Relaxed structures: La6As2SeS3

One point defect at a time was put into La6As2SeS3: La vacancy (next to 2 As, 3 S and 1 Se); S interstitial. The perfect cell has 36 atoms. Its lattice was held, and the atoms relaxed.

A neutral La vacancy (next to 2 As, 3 S and 1 Se) in La6As2SeS3 (C2/m), 36-atom cell, relaxed in r2SCAN:
35
Lattice="-1.9176 4.268 8.3066 -9.2797 6.4021 0.0017 -9.2797 -6.4021 0.0017" pbc="T T T"
Se -9.302 -2.129 0.006
Se -0.023 0.002 0.001
La -6.311 -2.179 0.709
La -6.311 2.169 0.697
S -12.561 0.002 1.404
S -3.407 2.144 1.375
S -12.69 4.257 1.383
La -9.75 -4.278 2.15
La -9.749 4.277 2.141
La -9.745 0.001 2.18
As -6.836 4.25 2.735
As -6.814 -0.006 2.757
As -16.134 2.172 2.784
La -13.199 -2.118 3.438
La -13.209 2.117 3.436
La -3.88 -0.002 3.453
S -10.244 -2.137 4.172
S -10.246 2.13 4.161
S -10.233 6.41 4.16
La -7.301 2.148 4.843
La -7.297 6.383 4.779
La -16.601 4.279 4.91
As -13.636 0.009 5.566
As -4.348 2.131 5.563
As -13.645 4.262 5.562
La -10.674 -0.013 6.196
La -10.691 4.267 6.155
La -10.674 8.552 6.193
S -7.793 0.071 6.879
S -17.072 2.049 6.855
S -7.808 4.267 6.93
La -14.239 2.155 7.625
La -4.915 4.265 7.612
La -14.227 6.387 7.629
Se -11.214 6.397 8.307

A neutral La vacancy (next to 2 As, 3 S and 1 Se) in La6As2SeS3 (C2/m), 36-atom cell, relaxed in PBEsol:
35
Lattice="-1.8925 4.2084 8.1873 -9.1498 6.3126 0.0036 -9.1498 -6.3126 0.0036" pbc="T T T"
Se -9.173 -2.099 0.009
Se -9.168 2.098 0.004
Se -9.149 6.314 0.01
La -6.22 -2.143 0.683
La -6.22 2.131 0.672
S -12.406 0.003 1.384
S -3.366 2.113 1.359
S -12.518 4.197 1.368
La -9.633 -4.218 2.119
La -9.622 0.001 2.147
La -9.632 4.216 2.111
As -6.721 -0.007 2.72
As -15.906 2.128 2.732
As -6.738 4.205 2.682
La -12.999 -2.089 3.385
La -3.814 -0.001 3.394
La -13.009 2.089 3.383
S -10.102 -2.107 4.115
S -10.103 2.1 4.104
S -10.091 6.32 4.105
La -7.208 6.294 4.73
La -7.209 2.124 4.778
La -16.379 4.214 4.843
As -13.447 0.009 5.492
As -4.29 2.101 5.484
As -13.456 4.203 5.483
La -10.519 -0.011 6.111
La -10.532 4.208 6.072
La -10.519 8.43 6.108
S -7.681 0.062 6.778
S -16.832 2.033 6.766
S -7.693 4.207 6.829
La -14.042 2.123 7.534
La -4.844 4.206 7.522
La -14.03 6.299 7.535

A neutral S interstitial in La6As2SeS3 (C2/m), 36-atom cell, relaxed in r2SCAN:
37
Lattice="-1.9176 4.268 8.3066 -9.2797 6.4021 0.0017 -9.2797 -6.4021 0.0017" pbc="T T T"
Se -9.225 -2.184 0.024
Se -9.224 2.086 0.005
Se -9.483 6.311 0.209
La -6.251 -2.158 0.731
La -15.529 -0.06 0.728
La -6.261 2.048 0.723
S -12.641 -0.055 1.37
S -3.371 2.073 1.387
S -12.652 4.216 1.404
La -9.74 -0.01 2.141
La -9.75 -4.337 2.167
La -9.783 4.173 2.213
As -6.823 4.199 2.746
As -6.801 -0.038 2.784
As -16.071 2.066 2.76
La -13.174 -2.193 3.444
La -3.843 -0.055 3.466
La -13.107 2.076 3.459
S -10.356 -2.167 3.871
S -10.206 2.057 4.182
S -10.21 6.345 4.17
La -16.456 4.211 4.813
La -7.286 6.312 4.848
La -7.287 2.102 4.859
As -13.612 -0.067 5.55
As -4.329 2.087 5.553
As -13.561 4.213 5.578
La -10.682 -0.019 6.165
La -10.623 4.205 6.163
La -10.678 8.443 6.172
S -18.46 4.215 6.559
S -7.759 4.213 6.945
S -7.57 0.223 7.004
S -16.851 1.793 6.986
La -14.111 2.059 7.619
La -4.905 4.206 7.618
La -14.108 6.367 7.635

A neutral S interstitial in La6As2SeS3 (C2/m), 36-atom cell, relaxed in PBEsol:
37
Lattice="-1.8925 4.2084 8.1873 -9.1498 6.3126 0.0036 -9.1498 -6.3126 0.0036" pbc="T T T"
Se -9.1 -2.145 0.034
Se -9.099 2.048 0.011
Se -9.324 6.227 0.19
La -6.161 -2.133 0.7
La -15.299 -0.064 0.723
La -6.168 2.028 0.691
S -12.459 -0.057 1.365
S -3.327 2.047 1.368
S -12.478 4.157 1.383
La -9.624 -4.274 2.135
La -9.612 -0.015 2.12
La -9.652 4.117 2.167
As -6.702 -0.032 2.734
As -15.846 2.038 2.724
As -6.726 4.134 2.718
La -12.972 -2.164 3.395
La -3.779 -0.054 3.401
La -12.914 2.05 3.401
S -10.188 -2.14 3.855
S -10.064 2.037 4.121
S -10.067 6.247 4.102
La -7.199 2.066 4.803
La -16.233 4.157 4.75
La -7.199 6.228 4.79
As -13.432 -0.061 5.473
As -4.278 2.052 5.474
As -13.367 4.156 5.498
La -10.534 -0.004 6.086
La -10.465 4.147 6.083
La -10.528 8.309 6.083
S -18.213 4.155 6.475
S -7.645 4.154 6.842
S -7.483 0.181 6.892
S -16.632 1.806 6.874
La -13.924 2.038 7.527
La -4.835 4.148 7.522
La -13.922 6.271 7.543
